Crystal record: OsFe3B8 (Amm2)

OsFe3B8 was modelled from OsRu3B8 (Amm2; itself made from RuB2 by substitution) by replacing Ru by Fe.

We optimised the atoms and lattice with plane-wave LDA, keeping the symmetry. For comparison we relaxed it with the machine-learned potential SevenNet-l3i5 and r2SCAN.

Computing times, on virtual CPUs of a shared Intel Xeon (Granite Rapids) server
Method | k-points | One run
LDA | 7×7×7 | 79 s on 1 CPU
r2SCAN | 7×7×7 | 89 s on 1 CPU
SevenNet-l3i5 | n/a | 1.4 s on 1 CPU
One run is the wall time to compute the 12-atom cell from scratch, at fixed geometry with those k-points, plus any analysis of its bands, orbitals and charges, which differs between methods.

The density of states is a broadened average over interpolated bands, and can be 20% or more from the value at the Fermi level itself. The properties listed below are for a state with no moment on Fe.

The crystal is orthorhombic (Amm2). Its primitive cell in POSCAR format:
OsFe3B8
1.0
-4.4354 0 0
0 2.7582 -3.7999
0 -2.7582 -3.7999
B Fe Os
8 3 1
Direct
0.2057 0.8141 0.8141
0.304 0.4333 0.9261
0.7943 0.8141 0.8141
0.696 0.4333 0.9261
0.2047 0.3291 0.3291
0.304 0.9261 0.4333
0.7953 0.3291 0.3291
0.696 0.9261 0.4333
0 0.5776 0.5776
0.5 0.6753 0.171
0.5 0.171 0.6753
0 0.0709 0.0709

Property | Method and value
Formation energy (eV/atom) | LDA gives −0.333, SevenNet-l3i5 gives −0.230, r2SCAN gives −0.133
Volume per atom (Å³) | LDA gives 7.75, SevenNet-l3i5 gives 8.07, r2SCAN gives 8.00
Bulk modulus (GPa) | SevenNet-l3i5 gives 244
Density of states within 0.4 eV of E_F (states/eV per atom) | LDA gives 0.34, r2SCAN gives 0.31

It has no band gap in LDA, and the states at the Fermi level are mainly Fe d and B p.

At 0 K, SevenNet-l3i5 finds no imaginary vibration at the zone centre.